Relaxed structures: HfZrC2

One point defect at a time was put into HfZrC2: C vacancy (next to 6 Zr); Hf vacancy. The perfect cell has 32 atoms. Its lattice was held, and the atoms relaxed.

A neutral C vacancy (next to 6 Zr) in HfZrC2 (R-3m), 32-atom cell, relaxed in PBEsol (Quantum ESPRESSO):
{"group": "R-3m", "cell": {"a": 6.56, "c": 32.138}, "sites": [["C", "3b", 0, 0, 0.5], ["C", "6c", 0, 0, 0.2502], ["C", "9d", 0, 0.5, 0.5], ["C", "9e", 0, 0.5, 0], ["C", "18h", 0.0016, 0.5008, 0.7506], ["Hf", "6c", 0, 0, 0.1253], ["Hf", "18h", 0.0014, 0.5007, 0.126], ["Zr", "6c", 0, 0, 0.375], ["Zr", "18h", 0.0084, 0.5042, 0.377]]}

A neutral Hf vacancy in HfZrC2 (R-3m), 32-atom cell, relaxed in PBEsol (Quantum ESPRESSO):
{"group": "R3m", "cell": {"a": 6.56, "c": 32.138}, "sites": [["C", "3a", 0, 0, 0.2484], ["C", "3a", 0, 0, 0.5005], ["C", "3a", 0, 0, 0.7516], ["C", "3a", 0, 0, 0.9993], ["C", "9b", 0.0007, 0.5003, 0.0003], ["C", "9b", 0.0132, 0.5066, 0.2507], ["C", "9b", 0.167, 0.334, 0.084], ["C", "9b", 0.1729, 0.3459, 0.8318], ["Hf", "3a", 0, 0, 0.1247], ["Hf", "9b", 0.0003, 0.5001, 0.8745], ["Hf", "9b", 0.169, 0.338, 0.4602], ["Zr", "3a", 0, 0, 0.3755], ["Zr", "3a", 0, 0, 0.6252], ["Zr", "9b", 0, 0.5, 0.3754], ["Zr", "9b", 0.004, 0.502, 0.6232]]}
